Relaxed structures: TiPtSi

The crystal structure of TiPtSi was changed from F-43m to P63mc or P-62m. The composition was held, and the atoms and the lattice relaxed within each structure's symmetry.

TiPtSi (F-43m), relaxed in r2SCAN (our DFT code):
{"group": "F-43m", "cell": {"a": 5.868}, "sites": [["Pt", "4c", 0.25, 0.25, 0.25], ["Si", "4b", 0, 0, 0.5], ["Ti", "4a", 0, 0, 0]]}

TiPtSi (F-43m), relaxed in AM05 (VASP):
{"group": "F-43m", "cell": {"a": 5.832}, "sites": [["Pt", "4c", 0.25, 0.25, 0.25], ["Si", "4b", 0, 0, 0.5], ["Ti", "4a", 0, 0, 0]]}

TiPtSi (F-43m), relaxed in MS1 (VASP):
{"group": "F-43m", "cell": {"a": 5.861}, "sites": [["Pt", "4c", 0.25, 0.25, 0.25], ["Si", "4b", 0, 0, 0.5], ["Ti", "4a", 0, 0, 0]]}

TiPtSi (F-43m), relaxed in TPSS (VASP):
{"group": "F-43m", "cell": {"a": 5.874}, "sites": [["Pt", "4c", 0.25, 0.25, 0.25], ["Si", "4b", 0, 0, 0.5], ["Ti", "4a", 0, 0, 0]]}

TiPtSi (F-43m), relaxed in rev-vdW-DF2 (CP2K):
{"group": "F-43m", "cell": {"a": 5.887}, "sites": [["Pt", "4c", 0.25, 0.25, 0.25], ["Si", "4b", 0, 0, 0.5], ["Ti", "4a", 0, 0, 0]]}

TiPtSi (P63mc), relaxed in AM05 (VASP):
{"group": "P6_3mc", "cell": {"a": 4.119, "c": 6.087}, "sites": [["Pt", "2b", "1/3", "2/3", 0.1844], ["Si", "2b", "1/3", "2/3", 0.7732], ["Ti", "2a", 0, 0, 0.4997]]}

TiPtSi (P63mc), relaxed in MS1 (VASP):
{"group": "P6_3mc", "cell": {"a": 4.119, "c": 6.191}, "sites": [["Pt", "2b", "1/3", "2/3", 0.1824], ["Si", "2b", "1/3", "2/3", 0.7756], ["Ti", "2a", 0, 0, 0.4993]]}

TiPtSi (P63mc), relaxed in TPSS (VASP):
{"group": "P6_3mc", "cell": {"a": 4.15, "c": 6.085}, "sites": [["Pt", "2b", "1/3", "2/3", 0.1877], ["Si", "2b", "1/3", "2/3", 0.7719], ["Ti", "2a", 0, 0, 0.4977]]}

TiPtSi (P63mc), relaxed in rev-vdW-DF2 (CP2K):
{"group": "P6_3mc", "cell": {"a": 4.146, "c": 6.209}, "sites": [["Pt", "2b", "1/3", "2/3", 0.181], ["Si", "2b", "1/3", "2/3", 0.7757], ["Ti", "2a", 0, 0, 0.0006]]}

TiPtSi (P-62m), relaxed in AM05 (VASP):
{"group": "P-62m", "cell": {"a": 6.355, "c": 3.737}, "sites": [["Pt", "3g", 0, 0.7411, 0.5], ["Si", "1a", 0, 0, 0], ["Si", "2d", "1/3", "2/3", 0.5], ["Ti", "3f", 0, 0.4142, 0]]}

TiPtSi (P-62m), relaxed in MS1 (VASP):
{"group": "P-62m", "cell": {"a": 6.365, "c": 3.766}, "sites": [["Pt", "3g", 0, 0.7418, 0.5], ["Si", "1a", 0, 0, 0], ["Si", "2d", "1/3", "2/3", 0.5], ["Ti", "3f", 0, 0.4152, 0]]}

TiPtSi (P-62m), relaxed in TPSS (VASP):
{"group": "P-62m", "cell": {"a": 6.402, "c": 3.749}, "sites": [["Pt", "3g", 0, 0.7406, 0.5], ["Si", "1a", 0, 0, 0], ["Si", "2d", "1/3", "2/3", 0.5], ["Ti", "3f", 0, 0.4136, 0]]}

TiPtSi (P-62m), relaxed in rev-vdW-DF2 (CP2K):
{"group": "P-62m", "cell": {"a": 6.413, "c": 3.777}, "sites": [["Pt", "3g", 0, 0.7399, 0.5], ["Si", "1a", 0, 0, 0], ["Si", "2d", "1/3", "2/3", 0.5], ["Ti", "3f", 0, 0.4143, 0]]}
